Relaxed structures: GaAlP2

Films of GaAlP2 with (11-20) faces were cut to different thicknesses. Each has the bulk's composition, and bare surfaces. The in-plane lattice was held at the bulk's, and all atoms relaxed.

GaAlP2 (P3m1), relaxed in PBE+D3(BJ) (GPAW):
{"group": "P3m1", "cell": {"a": 3.86, "c": 6.352}, "sites": [["Al", "1a", 0, 0, 0.5006], ["Ga", "1b", "1/3", "2/3", 0.9987], ["P", "1a", 0, 0, 0.1276], ["P", "1b", "1/3", "2/3", 0.6231]]}

The (11-20) surface of GaAlP2 (P3m1), 3.8 Å film, relaxed in r2SCAN (our DFT code):
8
Lattice="6.3485 0 0 0 6.6769 0 0 0 14.9247" pbc="T T F"
P 2.262 1.168 6.329
P 5.439 3.296 6.361
Ga 0.121 1.394 7.128
Al 3.288 3.045 7.161
Ga 0.121 4.732 7.796
Al 3.288 6.384 7.764
P 2.262 4.506 8.596
P 5.439 6.635 8.563

The (11-20) surface of GaAlP2 (P3m1), 5.8 Å film, relaxed in r2SCAN (our DFT code):
12
Lattice="6.3485 0 0 0 6.6769 0 0 0 16.8495" pbc="T T F"
P 2.34 0.991 6.333
P 5.52 3.459 6.329
Ga 0.151 1.443 6.845
Al 3.315 3.011 6.844
Al 3.042 0.063 8.425
Ga 6.221 4.387 8.425
P 2.296 4.45 8.425
P 5.467 6.675 8.425
Ga 0.151 1.443 10.004
Al 3.315 3.011 10.006
P 2.34 0.991 10.516
P 5.52 3.459 10.521

The (11-20) surface of GaAlP2 (P3m1), 7.7 Å film, relaxed in r2SCAN (our DFT code):
16
Lattice="6.3485 0 0 0 6.6769 0 0 0 18.7742" pbc="T T F"
P 2.348 1.027 6.32
P 5.531 3.429 6.339
Ga 0.182 1.449 6.936
Al 3.35 2.996 6.945
Al 3.085 0.028 8.318
Ga 6.271 4.427 8.34
P 2.316 4.454 8.447
P 5.485 6.673 8.431
P 2.316 1.115 10.327
P 5.485 3.335 10.343
Ga 6.271 1.088 10.434
Al 3.085 3.366 10.457
Ga 0.182 4.788 11.838
Al 3.35 6.335 11.829
P 5.531 0.09 12.436
P 2.348 4.366 12.454

The (11-20) surface of GaAlP2 (P3m1), 9.6 Å film, relaxed in r2SCAN (our DFT code):
20
Lattice="6.3485 0 0 0 6.6769 0 0 0 20.699" pbc="T T F"
P 2.365 1.016 6.335
P 5.549 3.435 6.343
Ga 0.199 1.455 6.925
Al 3.366 2.993 6.922
Al 3.098 0.033 8.35
Ga 6.28 4.419 8.363
P 2.321 4.465 8.406
P 5.495 6.664 8.411
P 2.337 1.097 10.35
Ga 6.299 1.11 10.35
Al 3.11 3.348 10.35
P 5.502 3.353 10.35
Al 3.098 0.033 12.349
Ga 6.28 4.419 12.336
P 2.321 4.465 12.293
P 5.495 6.664 12.288
Ga 0.199 1.455 13.774
Al 3.366 2.993 13.777
P 2.365 1.016 14.364
P 5.549 3.435 14.356

The (11-20) surface of GaAlP2 (P3m1), 9.6 Å film, relaxed in PBE+D3(BJ) (GPAW):
20
Lattice="6.3557 0 0 0 6.6871 0 0 0 20.699" pbc="T T F"
P 2.399 0.997 6.308
P 5.552 3.473 6.282
Ga 0.202 1.468 6.903
Al 3.388 2.983 6.937
Ga 6.278 4.419 8.349
Al 3.092 0.035 8.351
P 2.331 4.469 8.408
P 5.482 6.676 8.402
P 2.344 1.098 10.35
Ga 6.299 1.109 10.35
Al 3.103 3.35 10.35
P 5.487 3.358 10.35
Al 3.092 0.035 12.348
P 2.331 4.469 12.291
P 5.482 6.676 12.297
Ga 6.278 4.419 12.35
Ga 0.202 1.468 13.796
Al 3.388 2.983 13.762
P 2.399 0.997 14.391
P 5.552 3.473 14.417
